Monoclinic GeSi3C6 from first principles

The starting structure is that of C (Fd-3m), with 1/10 of the C replaced by Ge and 3/10 of the C replaced by Si in one ordered arrangement.

How was it computed?
Structure relaxed by PBE in the program Quantum ESPRESSO. Relaxed separately: the machine-learned potential MACE-MPA-0.

Computing times, on virtual CPUs of a shared server
Method | k-points | One run
PBE (Quantum ESPRESSO) | 11×8×11 | 4.1 min on 8 CPUs
rSCAN (VASP) | 11×8×11 | not given
MACE-MPA-0 | n/a | under 1 s on 1 CPU
One run is the wall time to compute the 10-atom cell from scratch, at fixed geometry with those k-points, plus any analysis of its bands, orbitals and charges, which differs between methods.

The density of states is a broadened average over interpolated bands, and can be 20% or more from the value at the Fermi level itself. The formation energy's elemental references include diamond-cubic C. A review of the runs doubts the volume per atom, band gap, density of states, formation energy and bulk modulus from MACE-MPA-0, as this method may have relaxed the cell to another structure than the given one.

Where are the atoms?
The crystal is monoclinic (Cm). Its primitive cell in extended XYZ format, in Å:
10
Lattice="-2.8216 0 0 0 1.0491 -4.1452 1.4108 -7.3991 -4.1486" pbc="T T T"
C 0 -0.435 -0.245
C -1.411 -3.803 -2.961
C -1.411 -2.857 -1.769
C -1.411 -0.09 -1.04
C 0 -1.894 -5.013
C 0 -0.821 -3.837
Si -1.411 -1.099 -2.638
Si 0 -5.58 -5.356
Si 0 -3.602 -4.122
Ge -1.411 -4.957 -7.229

What does the calculation predict?
Property | PBE | MACE-MPA-0
Formation energy (eV/atom) | 0.514 | 0.446
Volume per atom (Å³) | 9.88 | 10.29
Bulk modulus (GPa) | n/a | 150
Density of states at E_F (states/eV per atom) | 0.16 | n/a

It has no band gap in PBE, and the states at the Fermi level are mainly C p and Si p. The tight-binding model GFN1-xTB disagrees on the density of states at E_F, giving 0.37 states/eV per atom.

What is known of its stability?
At 0 K, MACE-MPA-0 finds it unstable, with imaginary vibration in a supercell of 80 atoms (down to 81i cm⁻¹). In PBE it is unstable against its elements.